Relaxed structures: CaCuO2

In CaCuO2, one Ca atom in 8 was replaced by Zr or Ta. All runs used one cell of 32 atoms, in which the atoms and the lattice relaxed.

Zr substituting for Ca in CaCuO2 (P4/mmm), 1 in 8, relaxed in r2SCAN:
{"group": "I4/mmm", "cell": {"a": 7.716, "c": 12.474}, "sites": [["Ca", "2b", 0, 0, 0.5], ["Ca", "4c", 0, 0.5, 0], ["Ca", "4d", 0, 0.5, 0.25], ["Ca", "4e", 0, 0, 0.2529], ["Cu", "16m", 0.2498, 0.2498, 0.1218], ["O", "16n", 0, 0.2332, 0.1118], ["O", "16n", 0, 0.2548, 0.3708], ["Zr", "2a", 0, 0, 0]]}

Zr substituting for Ca in CaCuO2 (P4/mmm), 1 in 8, relaxed in PBEsol:
{"group": "I4/mmm", "cell": {"a": 7.682, "c": 12.416}, "sites": [["Ca", "2b", 0, 0, 0.5], ["Ca", "4c", 0, 0.5, 0], ["Ca", "4d", 0, 0.5, 0.25], ["Ca", "4e", 0, 0, 0.2527], ["Cu", "16m", 0.2499, 0.2499, 0.1212], ["O", "16n", 0, 0.2327, 0.112], ["O", "16n", 0, 0.255, 0.3708], ["Zr", "2a", 0, 0, 0]]}

Zr substituting for Ca in CaCuO2 (P4/mmm), 1 in 8, relaxed in HSE06:
{"group": "I4/mmm", "cell": {"a": 7.734, "c": 12.518}, "sites": [["Ca", "2b", 0, 0, 0.5], ["Ca", "4c", 0, 0.5, 0], ["Ca", "4d", 0, 0.5, 0.25], ["Ca", "4e", 0, 0, 0.2529], ["Cu", "16m", 0.2495, 0.2495, 0.1217], ["O", "16n", 0, 0.232, 0.1106], ["O", "16n", 0, 0.255, 0.3702], ["Zr", "2a", 0, 0, 0]]}

Ta substituting for Ca in CaCuO2 (P4/mmm), 1 in 8, relaxed in r2SCAN (doubtful: the result may have an error that comes from the set-up or the analysis):
32
Lattice="0.0002 7.8832 -0.3437 -7.5681 -0.0002 0.0025 3.7821 3.6637 6.1703" pbc="T T T"
Ta -0.013 7.572 -0.122
Ca -3.798 3.793 -0.003
O -0.014 1.709 0.78
O -3.797 6.003 1.032
O -0.014 5.931 1.162
O -5.956 7.811 1.215
O -1.64 7.811 1.211
Cu -5.655 5.811 1.29
Cu -1.939 5.811 1.288
Cu -5.739 1.881 1.446
Cu -1.856 1.882 1.445
O -5.694 3.835 1.549
O -1.899 3.835 1.55
O -3.797 1.799 1.653
Ca -3.799 7.78 2.782
Ca -0.012 3.909 2.897
Ca -0.015 7.717 3.037
Ca -3.798 3.776 3.136
O -0.015 9.986 3.944
O -3.799 5.945 4.075
O -0.015 5.535 4.545
Cu -1.954 5.731 4.508
Cu 1.925 5.731 4.507
O -1.799 7.73 4.483
O 1.768 7.73 4.483
Cu -1.855 9.682 4.455
Cu 1.826 9.682 4.454
O -3.799 9.639 4.678
O 2.284 3.792 5.045
O -2.314 3.792 5.05
Ca -3.798 7.537 5.901
Ca -0.014 3.712 6.13

Ta substituting for Ca in CaCuO2 (P4/mmm), 1 in 8, relaxed in PBEsol (doubtful: the result may have an error that comes from the set-up or the analysis):
32
Lattice="0.0003 7.8388 -0.3454 -7.5389 -0.0003 0.0016 3.7683 3.6407 6.1454" pbc="T T T"
Ta -0.013 7.511 -0.12
Ca -3.782 3.771 -0.001
O -0.013 1.705 0.772
O -3.783 5.997 1.012
O -0.013 5.879 1.161
O -5.945 7.77 1.215
O -1.621 7.77 1.212
Cu -5.631 5.777 1.274
Cu -1.935 5.777 1.273
Cu -5.718 1.873 1.434
Cu -1.848 1.873 1.434
O -5.662 3.815 1.548
O -1.904 3.815 1.548
O -3.783 1.784 1.637
Ca -3.785 7.736 2.764
Ca -0.013 3.886 2.878
Ca -0.014 7.671 3.027
Ca -3.783 3.737 3.132
O -0.014 9.932 3.924
O -3.783 5.912 4.053
O -0.014 5.505 4.514
Cu -1.946 5.692 4.492
Cu 1.919 5.693 4.491
O -1.791 7.682 4.468
O 1.763 7.682 4.467
Cu -1.84 9.627 4.455
Cu 1.813 9.627 4.453
O -3.783 9.579 4.64
O -2.298 3.77 5.024
O 2.27 3.77 5.022
Ca -3.783 7.491 5.87
Ca -0.013 3.703 6.095

Ta substituting for Ca in CaCuO2 (P4/mmm), 1 in 8, relaxed in HSE06 (doubtful: the result may have an error that comes from the set-up or the analysis):
32
Lattice="0.0008 8.4073 -0.4321 -7.225 -0.001 -0.0003 3.6133 3.8399 6.2055" pbc="T T T"
Ca -3.626 4.082 -0.081
Ta -0.012 8.047 -0.116
O -0.013 1.788 0.614
O -3.624 6.355 0.742
O -5.637 8.546 1.148
O -1.61 8.544 1.149
Cu -5.396 6.145 1.261
Cu -1.852 6.145 1.263
O -0.01 6.583 1.317
Cu -5.494 2.005 1.427
Cu -1.754 2.004 1.427
O -5.488 3.906 1.482
O -1.76 3.906 1.483
O -3.623 1.921 1.857
Ca -3.625 8.24 2.707
Ca -0.012 4.127 2.97
Ca -0.012 8.352 2.969
Ca -3.623 3.99 3.169
O -3.625 6.272 3.845
O -0.012 10.618 3.786
Cu -1.81 6.104 4.254
Cu 1.786 6.105 4.254
O -1.716 8.359 4.46
O 1.69 8.36 4.459
Cu -1.783 10.247 4.494
Cu 1.759 10.249 4.491
O -0.011 5.771 4.656
O -3.624 10.113 4.948
O -2.206 3.727 5.111
O 2.179 3.726 5.112
Ca -3.623 7.861 5.87
Ca -0.008 3.894 6.187
